Relaxed structures: CaCo2P2

One point defect at a time was put into CaCo2P2: Ca vacancy; P-on-Co antisite. The perfect cell has 25 atoms. Its lattice was held, and the atoms relaxed.

CaCo2P2 (I4/mmm), spin-polarized, relaxed in r2SCAN (VASP):
{"group": "I4/mmm", "cell": {"a": 3.843, "c": 9.524}, "sites": [["Ca", "2a", 0, 0, 0], ["Co", "4d", 0, 0.5, 0.25], ["P", "4e", 0, 0, 0.3657]]}

A neutral Ca vacancy in CaCo2P2 (I4/mmm), 25-atom cell, spin-polarized, relaxed in r2SCAN (VASP):
{"group": "I4/m", "cell": {"a": 8.593, "c": 9.524}, "sites": [["Ca", "8h", 0.1024, 0.698, 0.5], ["Co", "4d", 0, 0.5, 0.25], ["Co", "16i", 0.0996, 0.1999, 0.2505], ["P", "4e", 0, 0, 0.3658], ["P", "16i", 0.0998, 0.7016, 0.1346]]}

A neutral Ca vacancy in CaCo2P2 (I4/mmm), 25-atom cell, spin-polarized, relaxed in PBEsol (Quantum ESPRESSO):
{"group": "I4/m", "cell": {"a": 8.485, "c": 9.422}, "sites": [["Ca", "8h", 0.1013, 0.6984, 0.5], ["Co", "4d", 0, 0.5, 0.25], ["Co", "16i", 0.0998, 0.2001, 0.2504], ["P", "4e", 0, 0, 0.3702], ["P", "16i", 0.0994, 0.7024, 0.1295]]}

A neutral P-on-Co antisite in CaCo2P2 (I4/mmm), 25-atom cell, spin-polarized, relaxed in r2SCAN (VASP):
{"group": "I-4", "cell": {"a": 8.593, "c": 9.524}, "sites": [["Ca", "2a", 0, 0, 0], ["Ca", "8g", 0.0967, 0.6979, 0.5008], ["Co", "2c", 0, 0.5, 0.25], ["Co", "8g", 0.098, 0.1998, 0.2518], ["Co", "8g", 0.0986, 0.2025, 0.7481], ["P", "2d", 0, 0.5, 0.75], ["P", "4e", 0, 0, 0.3704], ["P", "8g", 0.1011, 0.7008, 0.1353], ["P", "8g", 0.1077, 0.7154, 0.8757]]}

A neutral P-on-Co antisite in CaCo2P2 (I4/mmm), 25-atom cell, spin-polarized, relaxed in PBEsol (Quantum ESPRESSO):
{"group": "I-4", "cell": {"a": 8.485, "c": 9.422}, "sites": [["Ca", "2a", 0, 0, 0], ["Ca", "8g", 0.0964, 0.6972, 0.5009], ["Co", "2c", 0, 0.5, 0.25], ["Co", "8g", 0.0984, 0.2028, 0.7474], ["Co", "8g", 0.0995, 0.1999, 0.252], ["P", "2d", 0, 0.5, 0.75], ["P", "4e", 0, 0, 0.3718], ["P", "8g", 0.1008, 0.7019, 0.1324], ["P", "8g", 0.1067, 0.7139, 0.8803]]}
